LiGd3Ag4 (Im-3m)

This crystal was built from GdAg (Pm-3m) by replacing 25% of the Gd by Li in an ordered pattern.

Method
PBEsol: plane-wave DFT (VASP), gave the structure
PET-OMat-S: machine-learned potential, relaxed for itself
LAK: meta-GGA DFT (VASP), relaxed for itself

Computing times, on virtual CPUs of a shared Intel Xeon server
Method | k-points | One run
PBEsol (VASP) | 7×7×7 | 5.8 min on 12 CPUs
LAK (VASP) | 7×7×7 | 5.4 min on 16 CPUs
PET-OMat-S | n/a | under 1 s on 1 CPU
One run is the wall time to compute the 8-atom cell from scratch, at fixed geometry with those k-points, plus any analysis of its bands, orbitals and charges, which differs between methods.

A machine-learned potential finds that this structure, once disturbed, distorts and gains at least 8 meV per atom. In a related crystal, the density of states within 0.4 eV of E_F still moved on a denser k-mesh. PBEsol: Without U the 4f levels lie too near the Fermi level. LAK: Without U the 4f levels lie too near the Fermi level. The density of states is a broadened average over interpolated bands, and can be 20% or more from the value at the Fermi level itself. The spins were started parallel, and another order may lie lower.

Structure
data_LiGd3Ag4
_symmetry_space_group_name_H-M 'Im-3m'
_symmetry_Int_Tables_number 229
_cell_length_a 7.088
_cell_length_b 7.088
_cell_length_c 7.088
_cell_angle_alpha 90
_cell_angle_beta 90
_cell_angle_gamma 90
loop_
_atom_site_label
_atom_site_fract_x
_atom_site_fract_y
_atom_site_fract_z
Ag1 0.25 0.25 0.25
Li1 0 0 0
Gd1 0 0 0.5

Stability
At 0 K, PET-OMat-S finds it unstable, with imaginary vibration at the zone centre (down to 32i cm⁻¹).

Properties
Property | PBEsol | PET-OMat-S | LAK
Formation energy (eV/atom) | −0.212 | −0.241 | n/a
Spin moment per atom (μB) | 2.78 | n/a | 3.09
Volume per atom (Å³) | 22.26 | 23.87 | 25.12
Bulk modulus (GPa) | n/a | 52 | n/a
Density of states within 0.4 eV of E_F (states/eV per atom) | 1.55 | n/a | 0.62

It has no band gap in PBEsol, and the states at the Fermi level are mainly Gd f and Gd d.